Relaxed structures: Ni3In

In Ni3In, every In atom was replaced by Sb or Au. Each began in the structure of Ni3In, and the atoms and the lattice relaxed within its symmetry.

Ni3In (P63/mmc), spin-polarized, relaxed in AM05 (VASP):
{"group": "P6_3/mmc", "cell": {"a": 5.26, "c": 4.163}, "sites": [["In", "2d", "1/3", "2/3", 0.75], ["Ni", "6h", 0.1567, 0.3134, 0.25]]}

Ni3In (P63/mmc), spin-polarized, relaxed in r2SCAN+rVV10 (our DFT code):
{"group": "P6_3/mmc", "cell": {"a": 5.265, "c": 4.171}, "sites": [["In", "2d", "1/3", "2/3", 0.75], ["Ni", "6h", 0.1563, 0.3127, 0.25]]}

Ni3In (P63/mmc), spin-polarized, relaxed in mBEEF (VASP) (doubtful):
{"group": "P6_3/mmc", "cell": {"a": 5.287, "c": 4.182}, "sites": [["In", "2d", "1/3", "2/3", 0.75], ["Ni", "6h", 0.1554, 0.3108, 0.25]]}

Ni3In (P63/mmc), spin-polarized, relaxed in HSEsol (our DFT code) (doubtful):
{"group": "P6_3/mmc", "cell": {"a": 5.24, "c": 4.242}, "sites": [["In", "2d", "1/3", "2/3", 0.75], ["Ni", "6h", 0.1568, 0.3137, 0.25]]}

Ni3Sb (P63/mmc), relaxed in r2SCAN+rVV10 (our DFT code):
{"group": "P6_3/mmc", "cell": {"a": 5.211, "c": 4.226}, "sites": [["Ni", "6h", 0.1623, 0.3246, 0.25], ["Sb", "2d", "1/3", "2/3", 0.75]]}

Ni3Sb (P63/mmc), relaxed in mBEEF (VASP):
{"group": "P6_3/mmc", "cell": {"a": 5.191, "c": 4.242}, "sites": [["Ni", "6h", 0.1625, 0.3249, 0.25], ["Sb", "2d", "1/3", "2/3", 0.75]]}

Ni3Sb (P63/mmc), relaxed in HSEsol (our DFT code):
{"group": "P6_3/mmc", "cell": {"a": 5.153, "c": 4.202}, "sites": [["Ni", "6h", 0.1642, 0.3285, 0.25], ["Sb", "2d", "1/3", "2/3", 0.75]]}

Ni3Sb (P63/mmc), relaxed in HSE06 (our DFT code):
{"group": "P6_3/mmc", "cell": {"a": 5.204, "c": 4.25}, "sites": [["Ni", "6h", 0.1646, 0.3291, 0.25], ["Sb", "2d", "1/3", "2/3", 0.75]]}

Ni3Au (P63/mmc), spin-polarized, relaxed in r2SCAN (our DFT code) (doubtful: two programs disagree under PBEsol):
{"group": "P6_3/mmc", "cell": {"a": 5.2, "c": 4.221}, "sites": [["Au", "2d", "1/3", "2/3", 0.75], ["Ni", "6h", 0.1583, 0.3166, 0.25]]}

Ni3Au (P63/mmc), spin-polarized, relaxed in PBEsol (our DFT code) (doubtful: two programs disagree under PBEsol):
{"group": "P6_3/mmc", "cell": {"a": 5.152, "c": 4.205}, "sites": [["Au", "2d", "1/3", "2/3", 0.75], ["Ni", "6h", 0.1591, 0.3183, 0.25]]}

Ni3Au (P63/mmc), spin-polarized, relaxed in AM05 (VASP):
{"group": "P6_3/mmc", "cell": {"a": 5.142, "c": 4.199}, "sites": [["Au", "2d", "1/3", "2/3", 0.75], ["Ni", "6h", 0.1594, 0.3188, 0.25]]}

Ni3Au (P63/mmc), spin-polarized, relaxed in r2SCAN+rVV10 (our DFT code):
{"group": "P6_3/mmc", "cell": {"a": 5.176, "c": 4.204}, "sites": [["Au", "2d", "1/3", "2/3", 0.75], ["Ni", "6h", 0.1586, 0.3171, 0.25]]}

Ni3Au (P63/mmc), spin-polarized, relaxed in mBEEF (VASP):
{"group": "P6_3/mmc", "cell": {"a": 5.194, "c": 4.197}, "sites": [["Au", "2d", "1/3", "2/3", 0.75], ["Ni", "6h", 0.1579, 0.3158, 0.25]]}

Ni3Au (P63/mmc), spin-polarized, relaxed in HSEsol (our DFT code) (doubtful):
{"group": "P6_3/mmc", "cell": {"a": 5.286, "c": 4.236}, "sites": [["Au", "2d", "1/3", "2/3", 0.75], ["Ni", "6h", 0.1605, 0.321, 0.25]]}

Ni3Au (P63/mmc), spin-polarized, relaxed in HSE06 (our DFT code) (doubtful):
{"group": "P6_3/mmc", "cell": {"a": 5.342, "c": 4.333}, "sites": [["Au", "2d", "1/3", "2/3", 0.75], ["Ni", "6h", 0.1613, 0.3226, 0.25]]}

Ni3Au (P63/mmc), held on the lattice of Ni3In, spin-polarized, relaxed in r2SCAN (our DFT code):
{"group": "P6_3/mmc", "cell": {"a": 5.288, "c": 4.184}, "sites": [["Au", "2d", "1/3", "2/3", 0.75], ["Ni", "6h", 0.1569, 0.3137, 0.25]]}

Ni3Au (P63/mmc), held on the lattice of Ni3In, spin-polarized, relaxed in PBEsol (our DFT code):
{"group": "P6_3/mmc", "cell": {"a": 5.266, "c": 4.164}, "sites": [["Au", "2d", "1/3", "2/3", 0.75], ["Ni", "6h", 0.1575, 0.3149, 0.25]]}

Ni3Au (P63/mmc), held on the lattice of Ni3In, spin-polarized, relaxed in r2SCAN+rVV10 (our DFT code):
{"group": "P6_3/mmc", "cell": {"a": 5.264, "c": 4.171}, "sites": [["Au", "2d", "1/3", "2/3", 0.75], ["Ni", "6h", 0.1572, 0.3144, 0.25]]}

Ni3Au (P63/mmc), held on the lattice of Ni3In, spin-polarized, relaxed in mBEEF (VASP):
{"group": "P6_3/mmc", "cell": {"a": 5.287, "c": 4.182}, "sites": [["Au", "2d", "1/3", "2/3", 0.75], ["Ni", "6h", 0.1567, 0.3134, 0.25]]}

Ni3Au (P63/mmc), held on the lattice of Ni3In, spin-polarized, relaxed in HSEsol (our DFT code):
{"group": "P6_3/mmc", "cell": {"a": 5.264, "c": 4.189}, "sites": [["Au", "2d", "1/3", "2/3", 0.75], ["Ni", "6h", 0.1561, 0.3122, 0.25]]}

Ni3Au (P63/mmc), held on the lattice of Ni3In, spin-polarized, relaxed in HSE06 (our DFT code) (doubtful):
{"group": "P6_3/mmc", "cell": {"a": 5.314, "c": 4.312}, "sites": [["Au", "2d", "1/3", "2/3", 0.75], ["Ni", "6h", 0.162, 0.3239, 0.25]]}
